Relaxed structures: In4AlAsSb4

In In4AlAsSb4, one In atom in 12 (site 1 of 4) was replaced by Mg, Cd or Hg. All runs used one cell of 30 atoms, in which the atoms and the lattice relaxed.

In4AlAsSb4 (Cm), relaxed in r2SCAN (VASP):
{"group": "Cm", "cell": {"a": 7.824, "b": 4.527, "c": 18.662, "beta": 98.01}, "sites": [["Al", "2a", 0.0998, 0.5, 0.8004], ["As", "2a", 0.2498, 0.5, 0.2492], ["In", "2a", 0.2, 0, 0.6003], ["In", "2a", 0.297, 0.5, 0.3921], ["In", "2a", 0.4025, 0, 0.2077], ["In", "2a", 0.4994, 0.5, 0.9984], ["Sb", "2a", 0.0522, 0.5, 0.6558], ["Sb", "2a", 0.1495, 0, 0.4478], ["Sb", "2a", 0.3516, 0, 0.0537], ["Sb", "2a", 0.4481, 0.5, 0.8445]]}

In4AlAsSb4 (Cm), relaxed in PBEsol (VASP):
{"group": "Cm", "cell": {"a": 7.793, "b": 4.504, "c": 18.569, "beta": 98.04}, "sites": [["Al", "2a", 0.4, 0, 0.1993], ["As", "2a", 0.2504, 0, 0.751], ["In", "2a", 0.0003, 0, 0.0015], ["In", "2a", 0.0976, 0.5, 0.7924], ["In", "2a", 0.2029, 0, 0.6079], ["In", "2a", 0.2998, 0.5, 0.3998], ["Sb", "2a", 0.052, 0, 0.1553], ["Sb", "2a", 0.1484, 0.5, 0.9462], ["Sb", "2a", 0.3507, 0.5, 0.5523], ["Sb", "2a", 0.4478, 0, 0.3443]]}

Mg substituting for In (site 1 of 4) in In4AlAsSb4 (Cm), 1 in 12, relaxed in r2SCAN (VASP):
30
Lattice="-0.0016 7.7938 0.004 6.7472 3.8955 0.0081 -2.2654 -1.3079 -18.5416" pbc="T T T"
Mg 4.481 2.587 -18.42
Sb -0.013 2.59 -15.691
Sb 2.235 6.487 -15.687
Sb 4.486 2.59 -15.636
Al 2.245 1.296 -14.861
Al -0.025 5.193 -14.86
Al 4.483 5.176 -14.856
Sb 2.23 1.288 -12.175
Sb 0.001 5.184 -12.175
Sb 4.488 5.203 -12.171
In -0.018 -0.011 -11.132
In 2.246 3.886 -11.124
In 4.487 7.796 -11.12
Sb -0.01 -0.006 -8.318
Sb 2.245 3.891 -8.309
Sb 4.491 7.793 -8.305
In -0.009 2.591 -7.249
In 4.491 2.593 -7.234
In 2.238 6.49 -7.245
As -0.006 2.588 -4.619
As 4.5 2.598 -4.606
As 2.237 6.495 -4.615
In 2.254 1.302 -3.8
In -0.005 5.177 -3.798
In 4.479 5.201 -3.794
Sb 2.202 1.271 -0.984
Sb 4.551 5.167 -0.98
Sb 0.002 5.256 -0.984
In 2.248 3.897 -0.02
In 4.497 7.792 -0.016

Mg substituting for In (site 1 of 4) in In4AlAsSb4 (Cm), 1 in 12, relaxed in PBEsol (VASP):
30
Lattice="-0.0019 7.7712 0.0057 6.7272 3.884 0.0114 -2.2658 -1.3082 -18.4234" pbc="T T T"
Mg 4.462 2.576 -18.286
Sb -0.019 2.58 -15.6
Sb 2.223 6.465 -15.594
Sb 4.467 2.579 -15.511
Al 2.225 1.285 -14.769
Al -0.024 5.17 -14.768
Al 4.464 5.165 -14.762
Sb 2.216 1.28 -12.088
Sb -0.001 5.164 -12.088
Sb 4.47 5.188 -12.082
In -0.027 -0.016 -11.058
In 2.236 3.87 -11.048
In 4.468 7.773 -11.042
Sb -0.016 -0.009 -8.26
Sb 2.236 3.877 -8.248
Sb 4.474 7.769 -8.242
In -0.013 2.58 -7.201
In 4.472 2.582 -7.179
In 2.226 6.47 -7.195
As -0.007 2.578 -4.577
As 4.486 2.59 -4.558
As 2.228 6.476 -4.571
In 2.246 1.297 -3.792
In -0.007 5.16 -3.791
In 4.463 5.185 -3.785
Sb 2.195 1.267 -0.98
Sb 0.004 5.244 -0.981
Sb 4.542 5.152 -0.975
In 2.243 3.886 -0.033
In 4.485 7.771 -0.027

Cd substituting for In (site 1 of 4) in In4AlAsSb4 (Cm), 1 in 12, relaxed in r2SCAN (VASP):
30
Lattice="-0.0159 7.8222 0.0113 6.7504 3.8973 0.0226 -2.2961 -1.3256 -18.48" pbc="T T T"
Cd 4.444 2.566 -18.367
Sb -0.038 2.589 -15.622
Sb 4.472 2.582 -15.572
Sb 2.208 6.495 -15.611
Al 2.222 1.283 -14.808
Al -0.057 5.198 -14.801
Al 4.457 5.174 -14.79
Sb 2.219 1.281 -12.124
Sb -0.026 5.195 -12.119
Sb 4.47 5.202 -12.108
In -0.043 -0.025 -11.098
In 2.216 3.881 -11.081
In 4.453 7.801 -11.07
Sb -0.015 -0.009 -8.283
Sb 2.235 3.897 -8.265
Sb 4.477 7.81 -8.254
In -0.033 2.589 -7.229
In 4.474 2.583 -7.206
In 2.21 6.499 -7.218
As -0.015 2.594 -4.594
As 4.498 2.597 -4.572
As 2.223 6.512 -4.583
In 2.242 1.294 -3.797
In -0.023 5.192 -3.793
In 4.469 5.206 -3.782
Sb 2.225 1.285 -0.971
Sb 4.535 5.19 -0.961
Sb -0.004 5.257 -0.972
In 2.237 3.904 -0.001
In 4.483 7.807 0.01

Cd substituting for In (site 1 of 4) in In4AlAsSb4 (Cm), 1 in 12, relaxed in PBEsol (VASP):
30
Lattice="-0.0029 7.7853 0.0154 6.7379 3.8902 0.0307 -2.3088 -1.333 -18.3649" pbc="T T T"
Cd 4.424 2.554 -18.251
Sb -0.048 2.569 -15.527
Sb 4.45 2.569 -15.478
Sb 2.198 6.46 -15.511
Al 2.204 1.273 -14.718
Al -0.059 5.166 -14.711
Al 4.441 5.151 -14.696
Sb 2.202 1.272 -12.039
Sb -0.031 5.163 -12.034
Sb 4.453 5.177 -12.019
In -0.049 -0.028 -11.026
In 2.21 3.862 -11.005
In 4.447 7.768 -10.99
Sb -0.028 -0.016 -8.225
Sb 2.223 3.876 -8.203
Sb 4.465 7.772 -8.188
In -0.032 2.574 -7.178
In 4.461 2.575 -7.152
In 2.211 6.471 -7.163
As -0.019 2.577 -4.552
As 4.481 2.587 -4.527
As 2.22 6.48 -4.537
In 2.233 1.289 -3.775
In -0.021 5.165 -3.774
In 4.46 5.185 -3.758
Sb 2.213 1.278 -0.957
Sb 0.003 5.241 -0.961
Sb 4.537 5.168 -0.945
In 2.242 3.892 -0.006
In 4.488 7.781 0.009

Hg substituting for In (site 1 of 4) in In4AlAsSb4 (Cm), 1 in 12, relaxed in r2SCAN (VASP):
30
Lattice="-0.0169 7.8346 0.0197 6.7596 3.9027 0.0395 -2.3336 -1.3473 -18.4378" pbc="T T T"
Hg 4.406 2.544 -18.303
Sb -0.059 2.583 -15.576
Sb 2.19 6.492 -15.556
Sb 4.462 2.576 -15.519
Al 2.199 1.27 -14.769
Al -0.075 5.191 -14.755
Al 4.442 5.174 -14.735
Sb 2.205 1.273 -12.086
Sb -0.048 5.192 -12.076
Sb 4.456 5.197 -12.057
In -0.064 -0.037 -11.074
In 2.196 3.874 -11.048
In 4.436 7.799 -11.028
Sb -0.03 -0.017 -8.255
Sb 2.223 3.895 -8.229
Sb 4.467 7.812 -8.21
In -0.051 2.583 -7.217
In 4.46 2.575 -7.185
In 2.195 6.499 -7.197
As -0.028 2.592 -4.577
As 2.214 6.514 -4.558
As 4.489 2.592 -4.545
In 2.225 1.285 -3.79
In -0.038 5.196 -3.788
In 4.464 5.203 -3.769
Sb 2.225 1.285 -0.954
Sb -0.003 5.271 -0.961
Sb 4.546 5.196 -0.942
In 2.237 3.909 0.009
In 4.486 7.817 0.028

Hg substituting for In (site 1 of 4) in In4AlAsSb4 (Cm), 1 in 12, relaxed in PBEsol (VASP):
30
Lattice="-0.0151 7.805 0.0236 6.7366 3.8894 0.0471 -2.3418 -1.3521 -18.3187" pbc="T T T"
Hg 4.38 2.529 -18.194
Sb -0.072 2.565 -15.474
Sb 2.17 6.46 -15.451
Sb 4.433 2.559 -15.426
Al 2.179 1.258 -14.675
Al -0.088 5.164 -14.661
Al 4.413 5.146 -14.637
Sb 2.187 1.263 -11.997
Sb -0.058 5.166 -11.987
Sb 4.43 5.171 -11.963
In -0.074 -0.043 -10.999
In 2.178 3.853 -10.968
In 4.411 7.764 -10.945
Sb -0.04 -0.023 -8.194
Sb 2.206 3.876 -8.165
Sb 4.444 7.778 -8.141
In -0.058 2.568 -7.166
In 4.436 2.561 -7.133
In 2.18 6.471 -7.142
As -0.03 2.58 -4.536
As 4.472 2.582 -4.502
As 2.204 6.489 -4.512
In 2.217 1.28 -3.769
In -0.04 5.174 -3.767
In 4.445 5.183 -3.743
Sb 2.216 1.279 -0.942
Sb 4.536 5.177 -0.925
Sb 0 5.256 -0.949
In 2.233 3.896 0.006
In 4.475 7.791 0.029
